Crystal record: Sn5C4Ge (P3m1)

Sn5C4Ge was modelled from Si5C4Ge (P3m1; itself made from SiC by substitution) by replacing Si by Sn.

How was it computed?
We optimised the atoms and lattice with plane-wave rVV10 in VASP, keeping the symmetry. For comparison we relaxed it with r2SCAN+rVV10 (our DFT code).

Computing times, on virtual CPUs of a shared Intel Xeon (Granite Rapids) server
Method | k-points | One run
rVV10 (VASP) | 10×10×2 | not given
r2SCAN+rVV10 (our DFT code) | 10×10×2 | 60 s on 1 CPU
One run is the wall time to compute the 10-atom cell from scratch, at fixed geometry with those k-points, plus any analysis of its bands, orbitals and charges, which differs between methods.

The density of states is a broadened average over interpolated bands, and can be 20% or more from the value at the Fermi level itself. The orbitals' densities at the program's own Fermi level add up to more than the rVV10 density of states. Two such values in three are over 10% too low, and some by half. The formation energy's elemental references include diamond-cubic C. The geometry comes from the rVV10 functional, which tends to make lattice constants too large, by up to about 3%.

Where are the atoms?
The crystal is trigonal (P3m1). Its primitive cell in extended XYZ format, in Å:
10
Lattice="3.7079 0 0 -1.854 3.2112 0 0 0 16.0448" pbc="T T T"
C 0 0 15.368
C 1.854 1.07 5.221
C 0 2.141 2.267
C 0 2.141 12.416
Sn 0 0 5.929
Sn 0 0 13.136
Sn 0 2.141 0.037
Sn 1.854 1.07 2.975
Sn 0 2.141 10.181
Ge 0 0 8.682

What does the calculation predict?
Property | Method and value
Formation energy (eV/atom) | rVV10 gives 0.763, r2SCAN+rVV10 gives 0.715
Volume per atom (Å³) | rVV10 gives 19.10, r2SCAN+rVV10 gives 18.02
Density of states at E_F (states/eV per atom) | rVV10 gives 0.25, r2SCAN+rVV10 gives 0.13

It has no band gap in rVV10.

What is known of its stability?
In rVV10 it is unstable against its elements.